Relaxed structures: CoCrP2

Films of CoCrP2 with (010) faces were cut to different thicknesses. Each has the bulk's composition, and bare surfaces. Indices refer to the conventional cell of the ordered crystal (P21/m). The in-plane lattice was held at the bulk's, and all atoms relaxed.

CoCrP2 (P21/m), relaxed in PBEsol:
{"group": "P2_1/m", "cell": {"a": 5.154, "b": 3.068, "c": 5.776, "beta": 90.44}, "sites": [["Co", "2e", 0.4933, 0.25, 0.7048], ["Cr", "2e", 0.0068, 0.75, 0.1918], ["P", "2e", 0.19, 0.75, 0.5633], ["P", "2e", 0.3126, 0.25, 0.0742]]}

The (010) surface of CoCrP2 (P21/m), 6.1 Å film, spin-polarized, relaxed in PBEsol:
16
Lattice="5.7764 0 0 -0.0396 5.1539 0 0 0 17.6017" pbc="T T F"
P 0.309 1.737 6.419
P 2.581 4.197 6.559
Cr 4.679 5.121 6.654
Co 4.047 2.544 6.82
Cr 1.097 0.058 8.019
P 3.209 0.93 7.964
Co 1.678 2.613 8.011
P 5.406 3.509 8.073
P 0.331 1.645 9.528
Co 4.059 2.541 9.591
P 2.528 4.223 9.637
Cr 4.639 5.096 9.583
Co 1.69 2.61 10.781
Cr 1.057 0.033 10.948
P 3.156 0.957 11.043
P 5.428 3.417 11.183

The (010) surface of CoCrP2 (P21/m), 7.7 Å film, spin-polarized, relaxed in PBEsol:
20
Lattice="5.7764 0 0 -0.0396 5.1539 0 0 0 19.1355" pbc="T T F"
P 0.28 1.677 6.444
P 2.567 4.201 6.539
Cr 4.635 5.107 6.655
Co 4.043 2.531 6.837
P 3.205 0.921 8.002
Co 1.684 2.616 7.951
Cr 1.101 0.054 8.069
P 5.408 3.525 8.053
P 0.441 1.638 9.568
Co 4.065 2.529 9.568
P 2.488 4.133 9.568
Cr 4.64 5.116 9.568
Cr 1.101 0.054 11.066
P 3.205 0.921 11.134
P 5.408 3.525 11.083
Co 1.684 2.616 11.184
Co 4.043 2.531 12.298
Cr 4.635 5.107 12.48
P 2.567 4.201 12.597
P 0.28 1.677 12.692

The (010) surface of CoCrP2 (P21/m), 9.2 Å film, spin-polarized, relaxed in PBEsol:
24
Lattice="5.7764 0 0 -0.0396 5.1539 0 0 0 20.6694" pbc="T T F"
P 0.299 1.69 6.437
P 2.582 4.198 6.541
Cr 4.657 5.112 6.649
Co 4.064 2.539 6.816
P 3.218 0.93 7.979
Co 1.698 2.618 7.958
Cr 1.112 0.057 8.067
P 5.422 3.529 8.052
Co 4.062 2.539 9.526
P 0.447 1.631 9.562
P 2.487 4.145 9.586
Cr 4.638 5.123 9.592
Cr 1.099 0.031 11.077
P 3.25 1.009 11.083
Co 1.675 2.614 11.143
P 5.29 3.523 11.107
P 0.315 1.625 12.618
Cr 4.625 5.097 12.602
Co 4.039 2.536 12.711
P 2.519 4.224 12.691
Co 1.672 2.615 13.854
Cr 1.08 0.042 14.021
P 3.155 0.956 14.129
P 5.438 3.464 14.233

The (010) surface of CoCrP2 (P21/m), 10.7 Å film, spin-polarized, relaxed in PBEsol:
28
Lattice="5.7764 0 0 -0.0396 5.1539 0 0 0 22.2033" pbc="T T F"
P 0.289 1.689 6.437
P 2.567 4.192 6.541
Cr 4.646 5.107 6.648
Co 4.052 2.536 6.811
P 3.209 0.931 7.98
Co 1.683 2.612 7.974
Cr 1.098 0.053 8.059
P 5.406 3.522 8.055
Co 4.057 2.536 9.543
P 0.423 1.619 9.564
P 2.486 4.158 9.574
Cr 4.628 5.115 9.589
Cr 1.099 0.027 11.102
P 3.252 0.992 11.102
Co 1.697 2.605 11.102
P 5.296 3.53 11.102
P 0.423 1.619 12.64
P 2.486 4.158 12.63
Cr 4.628 5.115 12.614
Co 4.057 2.536 12.661
Cr 1.098 0.053 14.144
P 5.406 3.522 14.148
P 3.209 0.931 14.223
Co 1.683 2.612 14.23
Co 4.052 2.536 15.392
Cr 4.646 5.107 15.555
P 2.567 4.192 15.662
P 0.289 1.689 15.766
